Relaxed structures: WSi2

In WSi2, one Si atom in 18 was replaced by Al, Ga or Ge. All runs used one cell of 27 atoms, in which the atoms and the lattice relaxed.

Al substituting for Si in WSi2 (I4/mmm), 1 in 18, relaxed in PBE (Quantum ESPRESSO):
{"group": "I4mm", "cell": {"a": 9.686, "c": 7.906}, "sites": [["Al", "2a", 0, 0, 0.669], ["Si", "2a", 0, 0, 0.339], ["Si", "8c", 0.1664, 0.1664, 0.8348], ["Si", "8c", 0.1665, 0.1665, 0.1663], ["Si", "8d", 0, 0.3313, 0.6651], ["Si", "8d", 0, 0.334, 0.3332], ["W", "2a", 0, 0, 0.0056], ["W", "8c", 0.1692, 0.1692, 0.497], ["W", "8d", 0, 0.3342, 0.0001]]}

Ga substituting for Si in WSi2 (I4/mmm), 1 in 18, relaxed in PBE (Quantum ESPRESSO):
{"group": "I4mm", "cell": {"a": 9.69, "c": 7.908}, "sites": [["Ga", "2a", 0, 0, 0.6696], ["Si", "2a", 0, 0, 0.3374], ["Si", "8c", 0.1664, 0.1664, 0.1663], ["Si", "8c", 0.1671, 0.1671, 0.835], ["Si", "8d", 0, 0.3316, 0.6649], ["Si", "8d", 0, 0.3339, 0.3335], ["W", "2a", 0, 0, 0.0064], ["W", "8c", 0.1692, 0.1692, 0.4972], ["W", "8d", 0, 0.3339, 0.9998]]}

Ge substituting for Si in WSi2 (I4/mmm), 1 in 18, relaxed in PBE (Quantum ESPRESSO):
{"group": "I4mm", "cell": {"a": 9.705, "c": 7.884}, "sites": [["Ge", "2a", 0, 0, 0.6676], ["Si", "2a", 0, 0, 0.3328], ["Si", "8c", 0.1665, 0.1665, 0.1654], ["Si", "8c", 0.1686, 0.1686, 0.8359], ["Si", "8d", 0, 0.3332, 0.6649], ["Si", "8d", 0, 0.3336, 0.3343], ["W", "2a", 0, 0, 0.0034], ["W", "8c", 0.1677, 0.1677, 0.4988], ["W", "8d", 0, 0.3334, 0.9997]]}
